Relaxed structures: Ga2Al3Sb5

In Ga2Al3Sb5, one Ga atom in 6 (site 1 of 2) was replaced by Si or Ge. All runs used one cell of 30 atoms, in which the atoms and the lattice relaxed.

Ga2Al3Sb5 (Cm), relaxed in r2SCAN (VASP):
{"group": "Cm", "cell": {"a": 7.553, "b": 4.362, "c": 17.954, "beta": 98.05}, "sites": [["Al", "2a", 0.2004, 0, 0.6009], ["Al", "2a", 0.3001, 0.5, 0.4], ["Al", "2a", 0.3998, 0, 0.1989], ["Ga", "2a", 0.1002, 0.5, 0.8008], ["Ga", "2a", 0.4994, 0.5, 0.9992], ["Sb", "2a", 0.0497, 0, 0.1489], ["Sb", "2a", 0.1497, 0.5, 0.95], ["Sb", "2a", 0.2505, 0, 0.7512], ["Sb", "2a", 0.3502, 0.5, 0.5505], ["Sb", "2a", 0.4499, 0, 0.3496]]}

Ga2Al3Sb5 (Cm), relaxed in PBEsol (VASP):
{"group": "Cm", "cell": {"a": 7.531, "b": 4.35, "c": 17.9, "beta": 98.04}, "sites": [["Al", "2a", 0.1004, 0.5, 0.8012], ["Al", "2a", 0.2, 0, 0.6], ["Al", "2a", 0.2996, 0.5, 0.3989], ["Ga", "2a", 0.0004, 0, 0.001], ["Ga", "2a", 0.3997, 0, 0.1991], ["Sb", "2a", 0.0503, 0.5, 0.6505], ["Sb", "2a", 0.1497, 0, 0.4494], ["Sb", "2a", 0.2494, 0.5, 0.2484], ["Sb", "2a", 0.3501, 0, 0.05], ["Sb", "2a", 0.4505, 0.5, 0.8514]]}

Si substituting for Ga (site 1 of 2) in Ga2Al3Sb5 (Cm), 1 in 6, relaxed in r2SCAN (VASP):
30
Lattice="-6.5531 -3.7834 0.0111 6.5585 -3.7927 -0.0056 2.1617 1.2481 17.7476" pbc="T T T"
Ga -2.18 -3.784 0.01
Ga 2.191 -3.789 0.005
Sb -0.009 -0.005 2.625
Sb -2.189 -3.79 2.662
Sb 2.181 -3.794 2.656
Al -0.004 -5.05 3.531
Al -2.198 -1.269 3.534
Al 2.183 -1.271 3.525
Sb -0.006 -5.062 6.205
Sb -2.188 -1.263 6.209
Sb 2.172 -1.267 6.2
Al -4.377 -2.527 7.103
Al -0.007 -2.534 7.1
Al 4.361 -2.532 7.094
Sb -4.379 -2.528 9.782
Sb -0.011 -2.533 9.777
Sb 4.359 -2.536 9.771
Al -2.195 -3.794 10.674
Al 2.175 -3.796 10.668
Al -0.012 -0.007 10.665
Sb 2.17 -3.793 13.348
Sb -0.021 -0.012 13.345
Sb -2.194 -3.8 13.353
Ga -0.002 -5.068 14.202
Ga -2.212 -1.277 14.197
Ga 2.168 -1.261 14.196
Sb -0.005 -5.064 16.871
Sb -2.211 -1.277 16.867
Sb 2.17 -1.266 16.865
Si -4.39 -2.535 17.729

Si substituting for Ga (site 1 of 2) in Ga2Al3Sb5 (Cm), 1 in 6, relaxed in PBEsol (VASP):
30
Lattice="-6.5327 -3.7717 0.0172 6.537 -3.7791 -0.0086 2.1426 1.2371 17.6922" pbc="T T T"
Ga -2.173 -3.771 0.015
Ga 2.184 -3.775 0.006
Sb 2.172 -3.781 2.645
Sb -0.012 -0.007 2.606
Sb -2.184 -3.779 2.653
Al -0.005 -5.034 3.519
Al -2.194 -1.266 3.524
Al 2.175 -1.266 3.51
Sb -0.013 -5.051 6.185
Sb -2.187 -1.262 6.191
Sb 2.157 -1.265 6.176
Al -4.368 -2.522 7.088
Al -0.013 -2.53 7.077
Al 4.339 -2.525 7.068
Sb -0.019 -2.529 9.747
Sb 4.337 -2.531 9.739
Sb -4.372 -2.524 9.762
Al -2.194 -3.787 10.648
Al 2.16 -3.785 10.64
Al -0.02 -0.011 10.636
Sb -2.193 -3.796 13.322
Sb 2.153 -3.78 13.313
Sb -0.036 -0.021 13.31
Ga -0.005 -5.059 14.163
Ga -2.22 -1.282 14.156
Ga 2.153 -1.254 14.155
Sb -0.012 -5.057 16.824
Sb -2.222 -1.283 16.817
Sb 2.151 -1.261 16.815
Si -4.387 -2.533 17.681

Ge substituting for Ga (site 1 of 2) in Ga2Al3Sb5 (Cm), 1 in 6, relaxed in r2SCAN (VASP):
30
Lattice="-6.5698 -3.7931 0.0059 6.5681 -3.7901 -0.0029 2.178 1.2575 17.7863" pbc="T T T"
Ga -2.187 -3.79 0.009
Ga 2.193 -3.789 0.006
Sb -2.197 -3.795 2.666
Sb 2.183 -3.795 2.663
Sb -0.008 -0.005 2.688
Al 2.191 -1.271 3.548
Al -0.007 -5.05 3.551
Al -2.203 -1.272 3.554
Sb -0.008 -5.057 6.227
Sb -2.193 -1.266 6.231
Sb 2.184 -1.268 6.224
Al -4.386 -2.532 7.116
Al -0.004 -2.53 7.122
Al 4.375 -2.529 7.119
Sb -4.388 -2.533 9.792
Sb -0.009 -2.532 9.8
Sb 4.371 -2.532 9.797
Al -2.2 -3.794 10.687
Al 2.182 -3.799 10.684
Al -0.003 -0.002 10.686
Sb -2.199 -3.796 13.367
Sb 2.182 -3.796 13.364
Sb -0.005 -0.003 13.365
Ga -0.007 -5.058 14.217
Ga -2.196 -1.268 14.216
Ga 2.184 -1.267 14.215
Sb -0.062 -5.028 16.88
Sb 2.182 -1.33 16.877
Sb -2.153 -1.243 16.88
Ge -4.392 -2.536 17.756

Ge substituting for Ga (site 1 of 2) in Ga2Al3Sb5 (Cm), 1 in 6, relaxed in PBEsol (VASP):
30
Lattice="-6.5481 -3.7806 0.009 6.5486 -3.7813 -0.0045 2.1644 1.2496 17.7317" pbc="T T T"
Ga -2.178 -3.774 0.011
Ga 2.191 -3.78 0.007
Sb -2.191 -3.784 2.656
Sb 2.176 -3.787 2.652
Sb -0.011 -0.006 2.668
Al -0.007 -5.038 3.538
Al -2.197 -1.269 3.544
Al 2.182 -1.269 3.533
Sb -0.009 -5.045 6.207
Sb -2.187 -1.262 6.214
Sb 2.175 -1.266 6.202
Al -4.374 -2.525 7.096
Al -0.005 -2.525 7.101
Al 4.36 -2.523 7.097
Sb -4.378 -2.527 9.766
Sb -0.012 -2.527 9.773
Sb 4.354 -2.528 9.768
Al -2.197 -3.786 10.659
Al 2.172 -3.791 10.655
Al -0.007 -0.004 10.657
Sb -2.195 -3.789 13.334
Sb 2.17 -3.788 13.329
Sb -0.011 -0.006 13.331
Ga -0.009 -5.048 14.178
Ga -2.196 -1.268 14.173
Ga 2.172 -1.265 14.173
Sb -0.063 -5.014 16.83
Sb 2.175 -1.329 16.826
Sb -2.155 -1.244 16.828
Ge -4.385 -2.532 17.698
